Relaxed structures: Rb2NaGaI4

Hydrostatic pressure was applied to Rb2NaGaI4. The atoms and the lattice relaxed at each pressure.

Rb2NaGaI4 (P2/m), relaxed in LDA (GPAW):
{"group": "P2/m", "cell": {"a": 8.171, "b": 4.693, "c": 8.317, "beta": 108.93}, "sites": [["Ga", "1g", 0.5, 0, 0.5], ["I", "2m", 0.2364, 0, 0.7152], ["I", "2n", 0.2588, 0.5, 0.2833], ["Na", "1f", 0, 0.5, 0.5], ["Rb", "1a", 0, 0, 0], ["Rb", "1e", 0.5, 0.5, 0]]}

Rb2NaGaI4 (P2/m), relaxed in mBEEF (VASP):
{"group": "P2/m", "cell": {"a": 8.588, "b": 4.969, "c": 8.641, "beta": 108.96}, "sites": [["Ga", "1g", 0.5, 0, 0.5], ["I", "2m", 0.234, 0, 0.717], ["I", "2n", 0.2532, 0.5, 0.2813], ["Na", "1f", 0, 0.5, 0.5], ["Rb", "1a", 0, 0, 0], ["Rb", "1e", 0.5, 0.5, 0]]}

Rb2NaGaI4 (P2/m), at 1 GPa, relaxed in r2SCAN (our DFT code):
{"group": "P2/m", "cell": {"a": 8.32, "b": 4.778, "c": 8.476, "beta": 108.88}, "sites": [["Ga", "1g", 0.5, 0, 0.5], ["I", "2m", 0.2347, 0, 0.7162], ["I", "2n", 0.2561, 0.5, 0.2817], ["Na", "1f", 0, 0.5, 0.5], ["Rb", "1a", 0, 0, 0], ["Rb", "1e", 0.5, 0.5, 0]]}

Rb2NaGaI4 (P2/m), at 1 GPa, relaxed in PBEsol (our DFT code):
{"group": "P2/m", "cell": {"a": 8.185, "b": 4.699, "c": 8.354, "beta": 108.85}, "sites": [["Ga", "1g", 0.5, 0, 0.5], ["I", "2m", 0.2363, 0, 0.7151], ["I", "2n", 0.2588, 0.5, 0.2836], ["Na", "1f", 0, 0.5, 0.5], ["Rb", "1a", 0, 0, 0], ["Rb", "1e", 0.5, 0.5, 0]]}

Rb2NaGaI4 (P2/m), at 1 GPa, relaxed in LDA (GPAW):
{"group": "P2/m", "cell": {"a": 8.019, "b": 4.598, "c": 8.231, "beta": 108.7}, "sites": [["Ga", "1g", 0.5, 0, 0.5], ["I", "2m", 0.2356, 0, 0.7149], ["I", "2n", 0.2583, 0.5, 0.2832], ["Na", "1f", 0, 0.5, 0.5], ["Rb", "1a", 0, 0, 0], ["Rb", "1e", 0.5, 0.5, 0]]}

Rb2NaGaI4 (P2/m), at 1 GPa, relaxed in r2SCAN+SOC (our DFT code):
{"group": "P2/m", "cell": {"a": 8.323, "b": 4.779, "c": 8.475, "beta": 108.89}, "sites": [["Ga", "1g", 0.5, 0, 0.5], ["I", "2m", 0.2346, 0, 0.7163], ["I", "2n", 0.256, 0.5, 0.2816], ["Na", "1f", 0, 0.5, 0.5], ["Rb", "1a", 0, 0, 0], ["Rb", "1e", 0.5, 0.5, 0]]}

Rb2NaGaI4 (P2/m), at 1 GPa, relaxed in mBEEF (VASP):
{"group": "P2/m", "cell": {"a": 8.438, "b": 4.768, "c": 8.563, "beta": 108.48}, "sites": [["Ga", "1g", 0.5, 0, 0.5], ["I", "2m", 0.2324, 0, 0.7154], ["I", "2n", 0.2548, 0.5, 0.2815], ["Na", "1f", 0, 0.5, 0.5], ["Rb", "1a", 0, 0, 0], ["Rb", "1e", 0.5, 0.5, 0]]}

Rb2NaGaI4 (P2/m), at 2 GPa, relaxed in r2SCAN (our DFT code):
{"group": "P2/m", "cell": {"a": 8.169, "b": 4.682, "c": 8.383, "beta": 108.67}, "sites": [["Ga", "1g", 0.5, 0, 0.5], ["I", "2m", 0.2342, 0, 0.7157], ["I", "2n", 0.256, 0.5, 0.2819], ["Na", "1f", 0, 0.5, 0.5], ["Rb", "1a", 0, 0, 0], ["Rb", "1e", 0.5, 0.5, 0]]}

Rb2NaGaI4 (P2/m), at 2 GPa, relaxed in PBEsol (our DFT code):
{"group": "P2/m", "cell": {"a": 8.035, "b": 4.604, "c": 8.276, "beta": 108.6}, "sites": [["Ga", "1g", 0.5, 0, 0.5], ["I", "2m", 0.2357, 0, 0.7149], ["I", "2n", 0.2584, 0.5, 0.2835], ["Na", "1f", 0, 0.5, 0.5], ["Rb", "1a", 0, 0, 0], ["Rb", "1e", 0.5, 0.5, 0]]}

Rb2NaGaI4 (P2/m), at 2 GPa, relaxed in LDA (GPAW):
{"group": "P2/m", "cell": {"a": 7.888, "b": 4.515, "c": 8.176, "beta": 108.45}, "sites": [["Ga", "1g", 0.5, 0, 0.5], ["I", "2m", 0.2352, 0, 0.7147], ["I", "2n", 0.2579, 0.5, 0.2832], ["Na", "1f", 0, 0.5, 0.5], ["Rb", "1a", 0, 0, 0], ["Rb", "1e", 0.5, 0.5, 0]]}

Rb2NaGaI4 (P2/m), at 2 GPa, relaxed in r2SCAN+SOC (our DFT code):
{"group": "P2/m", "cell": {"a": 8.172, "b": 4.682, "c": 8.381, "beta": 108.68}, "sites": [["Ga", "1g", 0.5, 0, 0.5], ["I", "2m", 0.2341, 0, 0.7157], ["I", "2n", 0.2559, 0.5, 0.2819], ["Na", "1f", 0, 0.5, 0.5], ["Rb", "1a", 0, 0, 0], ["Rb", "1e", 0.5, 0.5, 0]]}

Rb2NaGaI4 (P2/m), at 2 GPa, relaxed in mBEEF (VASP):
{"group": "P2/m", "cell": {"a": 8.229, "b": 4.743, "c": 8.414, "beta": 109.13}, "sites": [["Ga", "1g", 0.5, 0, 0.5], ["I", "2m", 0.2329, 0, 0.7147], ["I", "2n", 0.2545, 0.5, 0.2827], ["Na", "1f", 0, 0.5, 0.5], ["Rb", "1a", 0, 0, 0], ["Rb", "1e", 0.5, 0.5, 0]]}

Rb2NaGaI4 (P2/m), at 4 GPa, relaxed in r2SCAN (our DFT code):
{"group": "P2/m", "cell": {"a": 7.923, "b": 4.521, "c": 8.276, "beta": 108.17}, "sites": [["Ga", "1g", 0.5, 0, 0.5], ["I", "2m", 0.2337, 0, 0.715], ["I", "2n", 0.256, 0.5, 0.2822], ["Na", "1f", 0, 0.5, 0.5], ["Rb", "1a", 0, 0, 0], ["Rb", "1e", 0.5, 0.5, 0]]}

Rb2NaGaI4 (P2/m), at 4 GPa, relaxed in PBEsol (our DFT code):
{"group": "P2/m", "cell": {"a": 7.781, "b": 4.439, "c": 8.206, "beta": 107.99}, "sites": [["Ga", "1g", 0.5, 0, 0.5], ["I", "2m", 0.2352, 0, 0.7147], ["I", "2n", 0.258, 0.5, 0.2831], ["Na", "1f", 0, 0.5, 0.5], ["Rb", "1a", 0, 0, 0], ["Rb", "1e", 0.5, 0.5, 0]]}

Rb2NaGaI4 (P2/m), at 4 GPa, relaxed in LDA (GPAW):
{"group": "P2/m", "cell": {"a": 7.656, "b": 4.368, "c": 8.135, "beta": 107.85}, "sites": [["Ga", "1g", 0.5, 0, 0.5], ["I", "2m", 0.2348, 0, 0.7146], ["I", "2n", 0.2575, 0.5, 0.2828], ["Na", "1f", 0, 0.5, 0.5], ["Rb", "1a", 0, 0, 0], ["Rb", "1e", 0.5, 0.5, 0]]}

Rb2NaGaI4 (P2/m), at 4 GPa, relaxed in r2SCAN+SOC (our DFT code):
{"group": "P2/m", "cell": {"a": 7.926, "b": 4.521, "c": 8.275, "beta": 108.17}, "sites": [["Ga", "1g", 0.5, 0, 0.5], ["I", "2m", 0.2336, 0, 0.715], ["I", "2n", 0.2559, 0.5, 0.2822], ["Na", "1f", 0, 0.5, 0.5], ["Rb", "1a", 0, 0, 0], ["Rb", "1e", 0.5, 0.5, 0]]}

Rb2NaGaI4 (P2/m), at 4 GPa, relaxed in mBEEF (VASP):
{"group": "P2/m", "cell": {"a": 8.068, "b": 4.516, "c": 8.306, "beta": 107.76}, "sites": [["Ga", "1g", 0.5, 0, 0.5], ["I", "2m", 0.2319, 0, 0.7137], ["I", "2n", 0.2556, 0.5, 0.283], ["Na", "1f", 0, 0.5, 0.5], ["Rb", "1a", 0, 0, 0], ["Rb", "1e", 0.5, 0.5, 0]]}
